Relaxed structures: CdHgS2

Shear strain was applied to CdHgS2 between [110] and [001]. The strain is the decrease of the right angle between them, in hundredths of a radian. Indices refer to the conventional cell of the ordered crystal (P-4m2). On the cubic axes of the simpler crystal in which Cd and Hg aren't told apart, [001] is of the type <100> and [110] is of the type <100>. Only the atoms relaxed in the strained cells.

CdHgS2 (P-4m2), relaxed in PBE+D3(BJ) (CP2K):
{"group": "P-4m2", "cell": {"a": 4.183, "c": 5.884}, "sites": [["Cd", "1a", 0, 0, 0], ["Hg", "1c", 0.5, 0.5, 0.5], ["S", "2g", 0, 0.5, 0.754]]}

CdHgS2 (P-4m2), +2.25% shear strain between [110] and [001], relaxed in PBEsol (VASP):
{"group": "C2", "cell": {"a": 5.869, "b": 5.869, "c": 5.843, "beta": 91.29}, "sites": [["Cd", "2a", 0, 0.0016, 0], ["Hg", "2b", 0, 0.5039, 0.5], ["S", "4c", 0.2495, 0.2472, 0.753]]}

CdHgS2 (P-4m2), +2.25% shear strain between [110] and [001], relaxed in r2SCAN (VASP):
{"group": "C2", "cell": {"a": 5.92, "b": 5.92, "c": 5.891, "beta": 91.29}, "sites": [["Cd", "2a", 0, 0.0009, 0], ["Hg", "2b", 0, 0.505, 0.5], ["S", "4c", 0.249, 0.2471, 0.7533]]}

CdHgS2 (P-4m2), +2.25% shear strain between [110] and [001], relaxed in PBE+D3(BJ) (CP2K):
{"group": "C2", "cell": {"a": 5.916, "b": 5.916, "c": 5.884, "beta": 91.29}, "sites": [["Cd", "2a", 0, 0.0016, 0], ["Hg", "2b", 0, 0.5041, 0.5], ["S", "4c", 0.2494, 0.2472, 0.754]]}

CdHgS2 (P-4m2), +4.5% shear strain between [110] and [001], relaxed in PBEsol (VASP):
{"group": "C2", "cell": {"a": 5.871, "b": 5.869, "c": 5.844, "beta": 92.58}, "sites": [["Cd", "2a", 0, 0.0031, 0], ["Hg", "2b", 0, 0.508, 0.5], ["S", "4c", 0.2489, 0.2445, 0.7529]]}

CdHgS2 (P-4m2), +4.5% shear strain between [110] and [001], relaxed in r2SCAN (VASP):
{"group": "C2", "cell": {"a": 5.921, "b": 5.92, "c": 5.892, "beta": 92.58}, "sites": [["Cd", "2a", 0, 0.0017, 0], ["Hg", "2b", 0, 0.51, 0.5], ["S", "4c", 0.2479, 0.2441, 0.7531]]}

CdHgS2 (P-4m2), +4.5% shear strain between [110] and [001], relaxed in PBE+D3(BJ) (CP2K):
{"group": "C2", "cell": {"a": 5.917, "b": 5.916, "c": 5.885, "beta": 92.58}, "sites": [["Cd", "2a", 0, 0.0029, 0], ["Hg", "2b", 0, 0.5084, 0.5], ["S", "4c", 0.2487, 0.2444, 0.7539]]}

CdHgS2 (P-4m2), +6.75% shear strain between [110] and [001], relaxed in PBEsol (VASP):
{"group": "C2", "cell": {"a": 5.872, "b": 5.869, "c": 5.846, "beta": 93.87}, "sites": [["Cd", "2a", 0, 0.0043, 0], ["Hg", "2b", 0, 0.5123, 0.5], ["S", "4c", 0.2482, 0.2417, 0.7527]]}

CdHgS2 (P-4m2), +6.75% shear strain between [110] and [001], relaxed in r2SCAN (VASP):
{"group": "C2", "cell": {"a": 5.923, "b": 5.92, "c": 5.894, "beta": 93.87}, "sites": [["Cd", "2a", 0, 0.0028, 0], ["Hg", "2b", 0, 0.5147, 0.5], ["S", "4c", 0.2471, 0.2413, 0.7528]]}

CdHgS2 (P-4m2), +6.75% shear strain between [110] and [001], relaxed in PBE+D3(BJ) (CP2K):
{"group": "C2", "cell": {"a": 5.919, "b": 5.916, "c": 5.887, "beta": 93.87}, "sites": [["Cd", "2a", 0, 0.0044, 0], ["Hg", "2b", 0, 0.5125, 0.5], ["S", "4c", 0.248, 0.2416, 0.7536]]}
